Tetragonal Fe2Au3 from first principles

Fe2Au3 was modelled from Fe2Ni3 (I4/mmm; itself made from Ni by substitution) by replacing Ni by Au.

VASP relaxed the cell in PBE, with PBE PAW potentials (Fe, Au), a 450 eV cutoff, Gaussian smearing of 0.1 eV. That geometry also served for r2SCAN (VASP). A copy was also relaxed with the machine-learned potential MACE-MPA-0.

Computing times, on virtual CPUs of a shared server
Method | k-points | One run
PBE (VASP) | 13×13×13 | 2.3 min on 4 CPUs
r2SCAN (VASP) | 13×13×13 | 9.8 min on 8 CPUs
MACE-MPA-0 | n/a | under 1 s on 1 CPU
One run is the wall time to compute the 5-atom cell from scratch, at fixed geometry with those k-points, plus any analysis of its bands, orbitals and charges, which differs between methods.

A machine-learned potential finds that this structure, once disturbed, distorts and gains at least 15 meV per atom. The density of states is a broadened average over interpolated bands, and can be 20% or more from the value at the Fermi level itself. Bulk Fe2Au3 was computed with parallel spins. At its relaxed geometry under PBE, the lower of two antiparallel starts ends within 15 meV per magnetic atom, so the true order is left open.

The crystal is tetragonal (I4/mmm). Its primitive cell in extended XYZ format, in Å:
5
Lattice="0 -2.825 0 -2.825 0 0 1.4125 -1.4125 -9.8778" pbc="T T T"
Fe 0 -2.825 -1.92
Fe -1.412 -1.412 -7.958
Au -1.412 -1.412 -3.792
Au 0 -2.825 -6.086
Au -1.412 -1.412 0

Property | PBE | MACE-MPA-0 | r2SCAN
Formation energy (eV/atom) | 0.110 | 0.141 | n/a
Spin moment per atom (μB) | 1.19 | n/a | 1.26
Volume per atom (Å³) | 15.77 | 15.77 | n/a
Bulk modulus (GPa) | n/a | 142 | n/a
Density of states at E_F (states/eV per atom) | 0.75 | n/a | 0.56

It has no band gap in PBE, and the states at the Fermi level are mainly Fe d. The force field EAM disagrees on the volume per atom, giving 14.66 Å³.

A sample of this composition has been made, with a cell that fits Fm-3m (Muñoz et al., 2013).

At 0 K, MACE-MPA-0 finds it unstable, with imaginary vibration in a supercell of 80 atoms (down to 34i cm⁻¹). In PBE it is unstable against its elements.